Relaxed structures: TaN

In TaN, one Ta atom in 18 (6-fold site) was replaced by Li, Zn or Ga. All runs used one cell of 36 atoms, in which the atoms and the lattice relaxed.

TaN (P-62m), relaxed in r2SCAN+SOC:
{"group": "P-62m", "cell": {"a": 5.199, "c": 2.908}, "sites": [["N", "3f", 0, 0.6077, 0], ["Ta", "1a", 0, 0, 0], ["Ta", "2d", "1/3", "2/3", 0.5]]}

Li substituting for Ta (6-fold site) in TaN (P-62m), 1 in 18, relaxed in r2SCAN:
{"group": "R3", "cell": {"a": 9.002, "c": 17.401}, "sites": [["Li", "3a", 0, 0, 0.9166], ["N", "9b", 0.0708, 0.2061, 0.8321], ["N", "9b", 0.0714, 0.2061, 0.0011], ["N", "9b", 0.0732, 0.2042, 0.6667], ["N", "9b", 0.0737, 0.2036, 0.501], ["N", "9b", 0.0738, 0.2024, 0.3331], ["N", "9b", 0.0739, 0.203, 0.166], ["Ta", "3a", 0, 0, 0.0794], ["Ta", "3a", 0, 0, 0.2487], ["Ta", "3a", 0, 0, 0.4171], ["Ta", "3a", 0, 0, 0.5847], ["Ta", "3a", 0, 0, 0.7538], ["Ta", "9b", 0.001, 0.6644, 0.4995], ["Ta", "9b", 0.0014, 0.3383, 0.5833], ["Ta", "9b", 0.0014, 0.3345, 0.0833], ["Ta", "9b", 0.0014, 0.665, 0.6672]]}

Li substituting for Ta (6-fold site) in TaN (P-62m), 1 in 18, relaxed in PBEsol:
{"group": "R3", "cell": {"a": 8.963, "c": 17.318}, "sites": [["Li", "3a", 0, 0, 0.9167], ["N", "9b", 0.07, 0.2054, 0.8322], ["N", "9b", 0.0707, 0.2053, 0.001], ["N", "9b", 0.0725, 0.2037, 0.6667], ["N", "9b", 0.073, 0.202, 0.3331], ["N", "9b", 0.073, 0.2031, 0.501], ["N", "9b", 0.0731, 0.2027, 0.166], ["Ta", "3a", 0, 0, 0.0795], ["Ta", "3a", 0, 0, 0.2488], ["Ta", "3a", 0, 0, 0.417], ["Ta", "3a", 0, 0, 0.5847], ["Ta", "3a", 0, 0, 0.7536], ["Ta", "9b", 0.0011, 0.6645, 0.4996], ["Ta", "9b", 0.0014, 0.3345, 0.0833], ["Ta", "9b", 0.0016, 0.665, 0.6671], ["Ta", "9b", 0.0017, 0.3382, 0.5833]]}

Li substituting for Ta (6-fold site) in TaN (P-62m), 1 in 18, relaxed in r2SCAN+SOC:
{"group": "R3", "cell": {"a": 8.998, "c": 17.396}, "sites": [["Li", "3a", 0, 0, 0.25], ["N", "9b", 0.0708, 0.2062, 0.1654], ["N", "9b", 0.0715, 0.2061, 0.3344], ["N", "9b", 0.0732, 0.2041, 0], ["N", "9b", 0.0738, 0.2036, 0.8343], ["N", "9b", 0.0739, 0.2024, 0.6664], ["N", "9b", 0.0739, 0.203, 0.4993], ["Ta", "3a", 0, 0, 0.0871], ["Ta", "3a", 0, 0, 0.4127], ["Ta", "3a", 0, 0, 0.5821], ["Ta", "3a", 0, 0, 0.7504], ["Ta", "3a", 0, 0, 0.918], ["Ta", "9b", 0.001, 0.6644, 0.8328], ["Ta", "9b", 0.0014, 0.3383, 0.9166], ["Ta", "9b", 0.0014, 0.3345, 0.4167], ["Ta", "9b", 0.0015, 0.665, 0.0005]]}

Li substituting for Ta (6-fold site) in TaN (P-62m), 1 in 18, relaxed in HSE06:
{"group": "R3", "cell": {"a": 8.971, "c": 17.369}, "sites": [["Li", "3a", 0, 0, 0.25], ["N", "9b", 0.0705, 0.2059, 0.1655], ["N", "9b", 0.0711, 0.206, 0.3344], ["N", "9b", 0.0729, 0.2041, 0.9999], ["N", "9b", 0.0734, 0.2022, 0.6664], ["N", "9b", 0.0735, 0.2035, 0.8344], ["N", "9b", 0.0735, 0.2029, 0.4993], ["Ta", "3a", 0, 0, 0.0869], ["Ta", "3a", 0, 0, 0.4128], ["Ta", "3a", 0, 0, 0.5821], ["Ta", "3a", 0, 0, 0.7504], ["Ta", "3a", 0, 0, 0.918], ["Ta", "9b", 0.0009, 0.6644, 0.8327], ["Ta", "9b", 0.0012, 0.3345, 0.4167], ["Ta", "9b", 0.0013, 0.3385, 0.9166], ["Ta", "9b", 0.0013, 0.6649, 0.0006]]}

Zn substituting for Ta (6-fold site) in TaN (P-62m), 1 in 18, relaxed in r2SCAN:
{"group": "R3", "cell": {"a": 9.013, "c": 17.438}, "sites": [["N", "9b", 0.072, 0.2061, 0.8319], ["N", "9b", 0.0725, 0.2061, 0.0014], ["N", "9b", 0.0727, 0.2023, 0.3332], ["N", "9b", 0.0728, 0.203, 0.1663], ["N", "9b", 0.073, 0.2039, 0.6665], ["N", "9b", 0.0733, 0.2032, 0.5007], ["Ta", "3a", 0, 0, 0.0813], ["Ta", "3a", 0, 0, 0.2492], ["Ta", "3a", 0, 0, 0.4171], ["Ta", "3a", 0, 0, 0.5842], ["Ta", "3a", 0, 0, 0.7518], ["Ta", "9b", 0, 0.6654, 0.6667], ["Ta", "9b", 0.0008, 0.3361, 0.5833], ["Ta", "9b", 0.0009, 0.3341, 0.0834], ["Ta", "9b", 0.0015, 0.668, 0.8332], ["Zn", "3a", 0, 0, 0.9166]]}

Zn substituting for Ta (6-fold site) in TaN (P-62m), 1 in 18, relaxed in PBEsol:
{"group": "R3", "cell": {"a": 8.977, "c": 17.349}, "sites": [["N", "9b", 0.0717, 0.2057, 0.8319], ["N", "9b", 0.0718, 0.2019, 0.3332], ["N", "9b", 0.072, 0.2026, 0.1663], ["N", "9b", 0.072, 0.2056, 0.0014], ["N", "9b", 0.0725, 0.2035, 0.6666], ["N", "9b", 0.0727, 0.2028, 0.5007], ["Ta", "3a", 0, 0, 0.0813], ["Ta", "3a", 0, 0, 0.2492], ["Ta", "3a", 0, 0, 0.4171], ["Ta", "3a", 0, 0, 0.5842], ["Ta", "3a", 0, 0, 0.7518], ["Ta", "9b", 0.001, 0.3341, 0.0833], ["Ta", "9b", 0.0013, 0.3363, "7/12"], ["Ta", "9b", 0.0013, 0.6678, 0], ["Ta", "9b", 0.0014, 0.6678, 0.8333], ["Zn", "3a", 0, 0, 0.9166]]}

Zn substituting for Ta (6-fold site) in TaN (P-62m), 1 in 18, relaxed in r2SCAN+SOC:
{"group": "R3", "cell": {"a": 9.009, "c": 17.434}, "sites": [["N", "9b", 0.0721, 0.2061, 0.1652], ["N", "9b", 0.0725, 0.2061, 0.3347], ["N", "9b", 0.0727, 0.2023, 0.6666], ["N", "9b", 0.0729, 0.203, 0.4996], ["N", "9b", 0.073, 0.2039, 0.9998], ["N", "9b", 0.0734, 0.2033, 0.8341], ["Ta", "3a", 0, 0, 0.0851], ["Ta", "3a", 0, 0, 0.4146], ["Ta", "3a", 0, 0, 0.5825], ["Ta", "3a", 0, 0, 0.7504], ["Ta", "3a", 0, 0, 0.9176], ["Ta", "9b", 0, 0.6654, 0.0001], ["Ta", "9b", 0.0008, 0.3361, 0.9167], ["Ta", "9b", 0.0009, 0.3341, 0.4167], ["Ta", "9b", 0.0015, 0.668, 0.1666], ["Zn", "3a", 0, 0, 0.2499]]}

Zn substituting for Ta (6-fold site) in TaN (P-62m), 1 in 18, relaxed in HSE06:
{"group": "R3", "cell": {"a": 8.984, "c": 17.41}, "sites": [["N", "9b", 0.0718, 0.2061, 0.1651], ["N", "9b", 0.0722, 0.2061, 0.3348], ["N", "9b", 0.0723, 0.202, 0.6666], ["N", "9b", 0.0725, 0.2028, 0.4996], ["N", "9b", 0.0726, 0.2037, 0.9998], ["N", "9b", 0.073, 0.2031, 0.8341], ["Ta", "3a", 0, 0, 0.085], ["Ta", "3a", 0, 0, 0.4147], ["Ta", "3a", 0, 0, 0.5826], ["Ta", "3a", 0, 0, 0.7504], ["Ta", "3a", 0, 0, 0.9175], ["Ta", "9b", 0.0006, 0.336, 0.9167], ["Ta", "9b", 0.0008, 0.3341, 0.4167], ["Ta", "9b", 0.0013, 0.6679, 0.3334], ["Ta", "9b", 0.0015, 0.6681, 0.1665], ["Zn", "3a", 0, 0, 0.2499]]}

Ga substituting for Ta (6-fold site) in TaN (P-62m), 1 in 18, relaxed in r2SCAN:
{"group": "R3", "cell": {"a": 9.004, "c": 17.425}, "sites": [["Ga", "3a", 0, 0, 0.9166], ["N", "9b", 0.0712, 0.2025, 0.3333], ["N", "9b", 0.0712, 0.2028, 0.1665], ["N", "9b", 0.0717, 0.2021, 0.9999], ["N", "9b", 0.0718, 0.2022, 0.8334], ["N", "9b", 0.0728, 0.2028, 0.5003], ["N", "9b", 0.0729, 0.2032, 0.6665], ["Ta", "3a", 0, 0, 0.0821], ["Ta", "3a", 0, 0, 0.2496], ["Ta", "3a", 0, 0, 0.417], ["Ta", "3a", 0, 0, 0.5839], ["Ta", "3a", 0, 0, 0.7509], ["Ta", "9b", 0, 0.6674, 0.1672], ["Ta", "9b", 0.0007, 0.3336, 0.75], ["Ta", "9b", 0.0008, 0.6668, 0.9995], ["Ta", "9b", 0.0021, 0.3353, 0.5833]]}

Ga substituting for Ta (6-fold site) in TaN (P-62m), 1 in 18, relaxed in PBEsol:
{"group": "R3", "cell": {"a": 8.969, "c": 17.341}, "sites": [["Ga", "3a", 0, 0, 0.2499], ["N", "9b", 0.0703, 0.2021, 0.6667], ["N", "9b", 0.0704, 0.2024, 0.4998], ["N", "9b", 0.0715, 0.2022, 0.3334], ["N", "9b", 0.0715, 0.2022, 0.1666], ["N", "9b", 0.0722, 0.2025, 0.8336], ["N", "9b", 0.0723, 0.2029, 0.9999], ["Ta", "3a", 0, 0, 0.0842], ["Ta", "3a", 0, 0, 0.4155], ["Ta", "3a", 0, 0, 0.5829], ["Ta", "3a", 0, 0, 0.7503], ["Ta", "3a", 0, 0, 0.9172], ["Ta", "9b", 0, 0.6675, 0.6662], ["Ta", "9b", 0.0002, 0.6676, 0.5004], ["Ta", "9b", 0.0007, 0.3336, 0.0833], ["Ta", "9b", 0.0024, 0.3355, 0.9167]]}

Ga substituting for Ta (6-fold site) in TaN (P-62m), 1 in 18, relaxed in r2SCAN+SOC:
{"group": "R3", "cell": {"a": 9.0, "c": 17.42}, "sites": [["Ga", "3a", 0, 0, 0.9166], ["N", "9b", 0.0712, 0.2028, 0.1665], ["N", "9b", 0.0712, 0.2025, 0.3334], ["N", "9b", 0.0717, 0.2021, 0.9998], ["N", "9b", 0.0718, 0.2022, 0.8334], ["N", "9b", 0.0729, 0.2029, 0.5003], ["N", "9b", 0.0729, 0.2032, 0.6665], ["Ta", "3a", 0, 0, 0.0822], ["Ta", "3a", 0, 0, 0.2496], ["Ta", "3a", 0, 0, 0.4169], ["Ta", "3a", 0, 0, 0.5839], ["Ta", "3a", 0, 0, 0.7509], ["Ta", "9b", 0, 0.6674, 0.1672], ["Ta", "9b", 0.0007, 0.3336, 0.75], ["Ta", "9b", 0.0008, 0.6668, 0.9995], ["Ta", "9b", 0.002, 0.3353, 0.5833]]}

Ga substituting for Ta (6-fold site) in TaN (P-62m), 1 in 18, relaxed in HSE06:
{"group": "R3", "cell": {"a": 8.974, "c": 17.387}, "sites": [["Ga", "3a", 0, 0, 0.2499], ["N", "9b", 0.0708, 0.2026, 0.4998], ["N", "9b", 0.0708, 0.2022, 0.6667], ["N", "9b", 0.0714, 0.202, 0.3332], ["N", "9b", 0.0714, 0.202, 0.1667], ["N", "9b", 0.0724, 0.2026, 0.8337], ["N", "9b", 0.0725, 0.203, 0.9999], ["Ta", "3a", 0, 0, 0.0843], ["Ta", "3a", 0, 0, 0.4155], ["Ta", "3a", 0, 0, 0.5829], ["Ta", "3a", 0, 0, 0.7503], ["Ta", "3a", 0, 0, 0.9172], ["Ta", "9b", 0.0001, 0.6674, 0.5005], ["Ta", "9b", 0.0007, 0.3335, 0.0833], ["Ta", "9b", 0.0008, 0.6668, 0.3328], ["Ta", "9b", 0.0021, 0.3353, 0.9167]]}
